Relaxed structures: GaAlAs2

In GaAlAs2, one As atom in 14 (next to 3 Al and 1 Ga) was replaced by P, Ge or Te. All runs used one cell of 28 atoms, in which the atoms and the lattice relaxed.

GaAlAs2 (R3m), relaxed in LDA (VASP):
{"group": "R3m", "cell": {"a": 3.981, "c": 19.503}, "sites": [["Al", "3a", 0, 0, 0.0002], ["As", "3a", 0, 0, 0.3751], ["As", "3a", 0, 0, 0.8749], ["Ga", "3a", 0, 0, 0.4998]]}

P substituting for As (next to 3 Al and 1 Ga) in GaAlAs2 (R3m), 1 in 14, relaxed in LDA (VASP):
{"group": "R3", "cell": {"a": 10.505, "c": 19.45}, "sites": [["Al", "3a", 0, 0, 0.4283], ["Al", "9b", 0.046, 0.2316, 0.094], ["Al", "9b", 0.1441, 0.7154, 0.4285], ["As", "3a", 0, 0, 0.5536], ["As", "9b", 0.0471, 0.2369, 0.2198], ["As", "9b", 0.0491, 0.2399, 0.7199], ["As", "9b", 0.1426, 0.7156, 0.054], ["As", "9b", 0.1437, 0.7139, 0.5542], ["Ga", "3a", 0, 0, 0.9318], ["Ga", "9b", 0.0475, 0.2384, 0.5949], ["Ga", "9b", 0.1425, 0.7138, 0.929], ["P", "3a", 0, 0, 0.0533]]}

Ge substituting for As (next to 3 Al and 1 Ga) in GaAlAs2 (R3m), 1 in 14, relaxed in LDA (VASP):
{"group": "R3", "cell": {"a": 10.518, "c": 19.603}, "sites": [["Al", "3a", 0, 0, 0.2859], ["Al", "9b", 0.047, 0.8082, 0.9527], ["Al", "9b", 0.1445, 0.4304, 0.2858], ["As", "3a", 0, 0, 0.1607], ["As", "9b", 0.0473, 0.81, 0.8281], ["As", "9b", 0.048, 0.8103, 0.3283], ["As", "9b", 0.1417, 0.4269, 0.1607], ["As", "9b", 0.1426, 0.4291, 0.6607], ["Ga", "3a", 0, 0, 0.7823], ["Ga", "9b", 0.0479, 0.8097, 0.4524], ["Ga", "9b", 0.1437, 0.4278, 0.7847], ["Ge", "3a", 0, 0, 0.661]]}

Te substituting for As (next to 3 Al and 1 Ga) in GaAlAs2 (R3m), 1 in 14, relaxed in LDA (VASP):
{"group": "R3", "cell": {"a": 10.61, "c": 19.676}, "sites": [["Al", "3a", 0, 0, 0.1424], ["Al", "9b", 0.0464, 0.808, 0.8093], ["Al", "9b", 0.127, 0.408, 0.1391], ["As", "3a", 0, 0, 0.0177], ["As", "9b", 0.0445, 0.8093, 0.1855], ["As", "9b", 0.0494, 0.8069, 0.6851], ["As", "9b", 0.143, 0.4275, 0.0161], ["As", "9b", 0.1445, 0.432, 0.5178], ["Ga", "3a", 0, 0, 0.6556], ["Ga", "9b", 0.0491, 0.8103, 0.3101], ["Ga", "9b", 0.1434, 0.4303, 0.6423], ["Te", "3a", 0, 0, 0.5184]]}
